Relaxed structures: Mg2SnSiN4

The amount of In in strained Mg2SnSiN4 was varied, by putting it in place of one Mg atom (site 1 of 2) in cells of 40 and 16 atoms. In each cell the atoms and the lattice normal to the strained plane relaxed.

In substituting for Mg (site 1 of 2) in Mg2SnSiN4 (I-4), under +3% of biaxial strain in the (001) plane, 10% In, relaxed in PBEsol (VASP):
{"group": "I-4", "cell": {"a": 10.85, "c": 8.558}, "sites": [["In", "2a", 0, 0, 0], ["Mg", "2d", 0, 0.5, 0.75], ["Mg", "8g", 0.0999, 0.7986, 0.2552], ["Mg", "8g", 0.1013, 0.3013, 0.5003], ["N", "8g", 0.0306, 0.6564, 0.1139], ["N", "8g", 0.045, 0.1311, 0.39], ["N", "8g", 0.0568, 0.1742, 0.8797], ["N", "8g", 0.0689, 0.6434, 0.61], ["N", "8g", 0.2294, 0.2538, 0.1115], ["Si", "2b", 0, 0, 0.5], ["Si", "8g", 0.0996, 0.3014, 0.0017], ["Sn", "2c", 0, 0.5, 0.25], ["Sn", "8g", 0.1017, 0.7988, 0.7448]]}

In substituting for Mg (site 1 of 2) in Mg2SnSiN4 (I-4), under +3% of biaxial strain in the (001) plane, 25% In, relaxed in PBEsol (VASP):
16
Lattice="-2.4261 -2.4261 4.3764 -2.4261 -2.4261 -4.3764 4.8521 -4.8521 0" pbc="T T T"
In -2.426 -2.426 -4.346
N 0.997 -5.866 -3.32
N -0.997 -3.839 -3.32
N 1.404 -8.296 -1.041
N -1.373 -6.243 -0.972
N 1.373 -3.461 -0.972
N -1.404 -1.409 -1.041
Mg 0 -4.852 -0.035
Si -2.426 -2.426 0.005
N 1.371 -6.215 0.957
N -1.371 -3.489 0.957
Mg -0.002 -7.251 2.188
Sn 2.393 -4.862 2.189
Sn -2.393 -4.842 2.189
Mg 0.002 -2.453 2.188
Si 0 -4.852 4.373
